Relaxed structures: Pt3Sn

In Pt3Sn, one Sn atom in 8 was replaced by Ti or W. All runs used one cell of 32 atoms, in which the atoms and the lattice relaxed.

Pt3Sn (Pm-3m), relaxed in r2SCAN+rVV10+SOC:
{"group": "Pm-3m", "cell": {"a": 4.008}, "sites": [["Pt", "3c", 0, 0.5, 0.5], ["Sn", "1a", 0, 0, 0]]}

Ti substituting for Sn in Pt3Sn (Pm-3m), 1 in 8, relaxed in r2SCAN:
{"group": "Pm-3m", "cell": {"a": 8.026}, "sites": [["Pt", "12i", 0, 0.2445, 0.2445], ["Pt", "12j", 0.249, 0.249, 0.5], ["Sn", "1b", 0.5, 0.5, 0.5], ["Sn", "3c", 0, 0.5, 0.5], ["Sn", "3d", 0, 0, 0.5], ["Ti", "1a", 0, 0, 0]]}

Ti substituting for Sn in Pt3Sn (Pm-3m), 1 in 8, relaxed in PBEsol:
{"group": "Pm-3m", "cell": {"a": 7.987}, "sites": [["Pt", "12i", 0, 0.2444, 0.2444], ["Pt", "12j", 0.2489, 0.2489, 0.5], ["Sn", "1b", 0.5, 0.5, 0.5], ["Sn", "3c", 0, 0.5, 0.5], ["Sn", "3d", 0, 0, 0.5], ["Ti", "1a", 0, 0, 0]]}

Ti substituting for Sn in Pt3Sn (Pm-3m), 1 in 8, relaxed in HSE06:
{"group": "Pm-3m", "cell": {"a": 8.003}, "sites": [["Pt", "12i", 0, 0.2447, 0.2447], ["Pt", "12j", 0.249, 0.249, 0.5], ["Sn", "1b", 0.5, 0.5, 0.5], ["Sn", "3c", 0, 0.5, 0.5], ["Sn", "3d", 0, 0, 0.5], ["Ti", "1a", 0, 0, 0]]}

W substituting for Sn in Pt3Sn (Pm-3m), 1 in 8, relaxed in r2SCAN:
{"group": "Pm-3m", "cell": {"a": 8.034}, "sites": [["Pt", "12i", 0, 0.2432, 0.2432], ["Pt", "12j", 0.2486, 0.2486, 0.5], ["Sn", "1b", 0.5, 0.5, 0.5], ["Sn", "3c", 0, 0.5, 0.5], ["Sn", "3d", 0, 0, 0.5], ["W", "1a", 0, 0, 0]]}

W substituting for Sn in Pt3Sn (Pm-3m), 1 in 8, relaxed in PBEsol:
{"group": "Pm-3m", "cell": {"a": 7.996}, "sites": [["Pt", "12i", 0, 0.2433, 0.2433], ["Pt", "12j", 0.2487, 0.2487, 0.5], ["Sn", "1b", 0.5, 0.5, 0.5], ["Sn", "3c", 0, 0.5, 0.5], ["Sn", "3d", 0, 0, 0.5], ["W", "1a", 0, 0, 0]]}

W substituting for Sn in Pt3Sn (Pm-3m), 1 in 8, relaxed in r2SCAN+rVV10+SOC:
{"group": "Pm-3m", "cell": {"a": 7.999}, "sites": [["Pt", "12i", 0, 0.2436, 0.2436], ["Pt", "12j", 0.2488, 0.2488, 0.5], ["Sn", "1b", 0.5, 0.5, 0.5], ["Sn", "3c", 0, 0.5, 0.5], ["Sn", "3d", 0, 0, 0.5], ["W", "1a", 0, 0, 0]]}

W substituting for Sn in Pt3Sn (Pm-3m), 1 in 8, relaxed in HSE06:
{"group": "Pm-3m", "cell": {"a": 8.012}, "sites": [["Pt", "12i", 0, 0.2431, 0.2431], ["Pt", "12j", 0.2486, 0.2486, 0.5], ["Sn", "1b", 0.5, 0.5, 0.5], ["Sn", "3c", 0, 0.5, 0.5], ["Sn", "3d", 0, 0, 0.5], ["W", "1a", 0, 0, 0]]}
